Ni2Pd2Au (Pmmn)

Ni2Pd2Au was modelled from Ni4Cu (Immm) by replacing Cu by Au, then making a 2 + 2 superlattice of Ni and Pd (100) planes ({110} on the underlying cubic axes).

How was it computed?
Our DFT code relaxed the cell in PBEsol, with our DFT code's soft PAW datasets, plane waves to 420 eV, Gaussian smearing of 0.1 eV. That geometry also served for the hybrid HSE06 (our DFT code).

Computing times, on virtual CPUs of a shared AMD EPYC server
Method | k-points | One run
PBEsol (our DFT code) | 9×6×2 | 2.6 min on 2 CPUs
r2SCAN (VASP) | 9×6×2 | not given
HSE06 (our DFT code) | 9×6×2 | 3.5 min on 16 CPUs
One run is the wall time to compute the 20-atom cell from scratch, at fixed geometry with those k-points, plus any analysis of its bands, orbitals and charges, which differs between methods.

HSE06 tends to make a metal's bands too wide and its moments too large, so a GGA is often nearer to measurement. Bulk Ni2Pd2Au (2 + 2 superlattice) was computed with parallel spins. At its relaxed geometry under PBEsol, one antiparallel start ends within 15 meV per magnetic atom, so the true order is left open.

Where are the atoms?
The crystal is orthorhombic (Pmmn). Its primitive cell in extended XYZ format, in Å:
20
Lattice="-3.6208 0 0 0 0 -5.4716 0 -13.6848 0" pbc="T T T"
Pd 0 -10.932 -0.094
Pd -1.81 -4.09 -4.01
Pd 0 -2.753 -0.094
Pd -1.81 -9.595 -4.01
Pd 0 -8.298 -0.072
Pd -1.81 -1.456 -4.032
Pd 0 -5.387 -0.072
Pd -1.81 -12.229 -4.032
Ni 0 -10.882 -2.665
Ni -1.81 -4.04 -1.439
Ni 0 -2.802 -2.665
Ni -1.81 -9.645 -1.439
Ni 0 -8.35 -2.699
Ni -1.81 -1.508 -1.405
Ni 0 -5.335 -2.699
Ni -1.81 -12.177 -1.405
Au 0 0 -0.013
Au 0 0 -2.647
Au -1.81 -6.842 -1.457
Au -1.81 -6.842 -4.091

What does the calculation predict?
Formation energy (eV/atom): PBEsol gives 0.056
Spin moment per atom (μB): PBEsol gives 0.39, HSE06 gives 0.42
Volume per atom (Å³): PBEsol gives 13.56

It has no band gap in PBEsol, and the states at the Fermi level are mainly Ni d and Pd d. It has none in HSE06 either.

What is known of its stability?
At 0 K, the machine-learned potential MACE-MPA-0 finds no imaginary vibration in a supercell of 80 atoms. In PBEsol it is unstable against its elements.